TiTa6 (R-3)

The starting structure is that of Ta (Im-3m), with 1/7 of the Ta replaced by Ti in one ordered arrangement.

The geometry is from PBEsol (VASP, 450 eV cutoff) under symmetry constraints. Values from the machine-learned potential PET-OMat-S follow a separate relaxation.

Computing times, on virtual CPUs of a shared server
Method | k-points | One run
PBEsol (VASP) | 12×12×12 | 2.7 min on 12 CPUs
PET-OMat-S | n/a | under 1 s on 1 CPU
One run is the wall time to compute the 7-atom cell from scratch, at fixed geometry with those k-points, plus any analysis of its bands, orbitals and charges, which differs between methods.

The density of states is a broadened average over interpolated bands, and can be 20% or more from the value at the Fermi level itself. The k-mesh alone can make changes of about 3% in the density of states, so its trend here is hardly resolved.

{"space_group": "R-3 (No. 148, hexagonal axes)", "abc_angstrom": [12.26, 12.26, 2.82], "angles": [90, 90, 120], "sites": [["Ti", "3a", 0, 0, 0], ["Ta", "18f", 0.286, 0.4292, 0.0038]]}

Property | PBEsol | PET-OMat-S
Formation energy (eV/atom) | 0.027 | 0.019
Volume per atom (Å³) | 17.48 | 18.09
Bulk modulus (GPa) | n/a | 176
Density of states at E_F (states/eV per atom) | 1.52 | n/a

It has no band gap in PBEsol, and the states at the Fermi level are mainly Ta d.

At 0 K, PET-OMat-S finds no imaginary vibration in a supercell of 28 atoms. In PBEsol it is unstable against its elements.